K2VSi2O7 (C2/c)

The starting structure is that of K2ZrGe2O7 (C2/c), with Zr replaced by V, and Ge replaced by Si.

VASP relaxed the atoms and the lattice in PBE+U, with PBE PAW potentials (O, Si, K_sv, V_pv), a 520 eV cutoff, Gaussian smearing of 0.05 eV, U = 3.25 eV on V d and 5×5×2 k-points along the computed cell's own vectors. r2SCAN was run once at that geometry, with no U, from the same starting spins. The spins are collinear and spin–orbit coupling is left out, so no moment has an orbital part. An atom's moment is the part within a sphere round it, so the atoms' moments needn't add up to the cell's. In a test, such moments on V to Ni lay typically 0.2 to 0.4 μB from measured ordered moments. In a test, a search of spin orders like the one below ended with antiparallel spins for three in four known antiferromagnets, and with parallel ones for seven in eight ferromagnets.

Computing times, on virtual CPUs of a shared server
Method | k-points | Work | Runs | Total CPU time
PBE+U (VASP) | 5×5×2 | 1 cell of 24 atoms, relaxed | 3 | 1.8 h
r2SCAN (VASP) | 5×5×2 | 1 cell of 24 atoms, fixed geometry | 1 | 75 min
A total includes any relaxation, mostly from another method's geometry, and further runs for band edges, spin states, other properties or references, whose cells and meshes can differ.

The PBE+U formation energy is against the pure elements, each relaxed by the same method but with no U on V. It includes the fitted corrections of Wang et al. (2021) that the Materials Project uses: −0.687 eV for each O and −1.700 eV for each V. In a test on known compounds, such values lay typically 0.05 eV per atom from measured enthalpies, and over 0.18 in one case of ten. It doesn't show whether the crystal is stable against other compounds.

The crystal is monoclinic, C2/c (No. 15), with a = 9.529 Å, b = 5.338 Å, c = 12.733 Å, β = 105.4°. These and the sites are of the conventional cell, and the computed one has 24 atoms.

Element | Site | Position | Spin moment in PBE+U (μB) | Spin moment in r2SCAN (μB)
O | 8f | 0.3623, 0.4556, 0.0532 | −0.02 | −0.03
O | 8f | 0.1239, 0.4628, 0.3821 | 0.00 | 0.00
O | 4e | 0, 0.1677, 3/4 | 0.00 | 0.00
O | 8f | 0.1204, 0.6941, 0.0970 | 0.00 | 0.00
Si | 8f | 0.4619, 0.2288, 0.1212 | 0.00 | 0.00
K | 8f | 0.1504, 0.2202, 0.1780 | 0.00 | 0.00
V | 4d | 1/4, 3/4, 0 | 1.01 | 1.00

Property | Method and value
Net spin moment of the 24-atom cell | PBE+U gives 2.00 μB, r2SCAN gives 2.00 μB
Formation energy | PBE+U gives −2.804 eV/atom
Volume | PBE+U gives 13.01 Å³ per atom

In PBE+U the state given has parallel spins, and a gap at the computed k-points. Its spins started with sizes of 3 μB on V. The crystal was first relaxed from a start with parallel spins, and one other pattern of signs was then tried at that geometry. The first state is the one given. The other had antiparallel spins that cancel, and lay within 1 meV per atom of V of it, above or below. So small a difference leaves the true order open. The relaxation kept the symmetry of the atoms and their starting spins. Any distortions of under 0.02 Å were then averaged out.